Relaxed structures: Ga5As3Sb2

In Ga5As3Sb2, every Ga atom was replaced by Al or In. Each began in the structure of Ga5As3Sb2, and the atoms and the lattice relaxed within its symmetry.

Ga5As3Sb2 (Imm2), relaxed in PBE (VASP):
{"group": "Imm2", "cell": {"a": 4.205, "b": 21.022, "c": 5.915}, "sites": [["As", "2a", 0, 0, 0.2475], ["As", "4d", 0, 0.4061, 0.2498], ["Ga", "2b", 0, 0.5, 0.9876], ["Ga", "4d", 0, 0.0939, 0.9876], ["Ga", "4d", 0, 0.3071, 0.0196], ["Sb", "4d", 0, 0.1976, 0.2504]]}

Al5As3Sb2 (Imm2), held on the lattice of Ga5As3Sb2, relaxed in PBE (VASP):
{"group": "Imm2", "cell": {"a": 4.205, "b": 21.022, "c": 5.915}, "sites": [["Al", "2a", 0, 0, 0.9874], ["Al", "4d", 0, 0.1924, 0.021], ["Al", "4d", 0, 0.4069, 0.9865], ["As", "2b", 0, 0.5, 0.2487], ["As", "4d", 0, 0.0932, 0.2505], ["Sb", "4d", 0, 0.3029, 0.249]]}
